BiNb2SbS4 (P-3m1)

This crystal was built from InNb2AsS4 (P-3m1; itself made from TaSnS2 by substitution) by replacing In by Bi, then replacing As by Sb.

Method
GPAW relaxed the cell in PBE, with GPAW's PBE PAW data sets, plane waves to 550 eV, Gaussian smearing of 0.1 eV. A copy was also relaxed with the machine-learned potential PET-OMAD-S.

Computing times, on virtual CPUs of a shared server
Method | k-points | One run
PBE (GPAW) | 13×13×2 | 2.3 min on 2 CPUs
SCAN (VASP) | 13×13×2 | not given
PET-OMAD-S | n/a | under 1 s on 1 CPU
One run is the wall time to compute the 8-atom cell from scratch, at fixed geometry with those k-points, plus any analysis of its bands, orbitals and charges, which differs between methods.

The density of states is a broadened average over interpolated bands, and can be 20% or more from the value at the Fermi level itself. The formation energy's elemental references include the S8 molecule.

Properties
Property | Method and value
Formation energy (eV/atom) | PBE gives −0.831, PET-OMAD-S gives −0.916
Volume per atom (Å³) | PBE gives 21.58, PET-OMAD-S gives 20.76
Bulk modulus (GPa) | PET-OMAD-S gives 82
Density of states at E_F (states/eV per atom) | PBE gives 0.24

It has no band gap in PBE.

Stability
At 0 K, PET-OMAD-S finds it unstable, with imaginary vibration in a supercell of 32 atoms (down to 32i cm⁻¹).

Structure
The crystal is trigonal (P-3m1). Its primitive cell in JSON:
{"lattice_angstrom": [[3.3847, 0.0, 0.0], [-1.6924, 2.9313, 0.0], [0.0, 0.0, 17.4039]], "species": ["S", "S", "S", "S", "Sb", "Nb", "Nb", "Bi"], "fractional": [[0.0, 0.0, 0.3411], [0.0, 0.0, 0.8352], [0.0, 0.0, 0.1648], [0.0, 0.0, 0.6589], [0.0, 0.0, 0.5], [0.6667, 0.3333, 0.747], [0.3333, 0.6667, 0.253], [0.0, 0.0, 0.0]]}